Computed properties of Ge2TeSe4S2 (Cm)

Ge2TeSe4S2 was modelled from Sn2TeSe6 (C2/m) by replacing Sn by Ge, then replacing 33.3% of the Se by S in an ordered pattern.

Method
Structure relaxed by r2SCAN+rVV10 in the program VASP. Relaxed separately: rev-vdW-DF2 (Quantum ESPRESSO).

Computing times, on virtual CPUs of a shared AMD EPYC server
Method | k-points | One run
r2SCAN+rVV10 (VASP) | 8×4×8 | not given
rev-vdW-DF2 (Quantum ESPRESSO) | 8×4×8 | 4.1 min on 8 CPUs
HSE06 (VASP) | 8×4×8 | not given
One run is the wall time to compute the 9-atom cell from scratch, at fixed geometry with those k-points, plus any analysis of its bands, orbitals and charges, which differs between methods. HSE06 (VASP) takes its exact exchange from every second k-point along each axis.

The formation energy's elemental references include the S8 molecule. The density of states is a broadened average over interpolated bands, and can be 20% or more from the value at the Fermi level itself.

Structure
The crystal is monoclinic (Cm). Its primitive cell in extended XYZ format, in Å:
9
Lattice="0 0 3.653 -7.544 0.0799 0 1.8944 -7.7638 -1.8265" pbc="T T T"
S -0.243 -2.728 0
S -3.65 -7.528 0
Se -5.533 -4.971 1.826
Se -3.714 -2.57 0
Se -1.911 -5.151 1.826
Se -1.999 -0.048 1.826
Ge -3.707 -5.114 0
Ge -1.89 -2.623 1.826
Te -7.494 0.076 0

Stability
Its r2SCAN+rVV10 energy of mixing from Ge2TeSe6 and Ge2TeS6 in the C2/m structure is +14 meV/atom.

Properties
Formation energy (eV/atom): r2SCAN+rVV10 gives −0.122, rev-vdW-DF2 gives −0.103
Volume per atom (Å³): r2SCAN+rVV10 gives 23.71, rev-vdW-DF2 gives 23.72
Density of states within 0.4 eV of E_F (states/eV per atom): r2SCAN+rVV10 gives 0.12, rev-vdW-DF2 gives 0.23

It has no band gap in r2SCAN+rVV10, and the states at the Fermi level are mainly Se p and S p.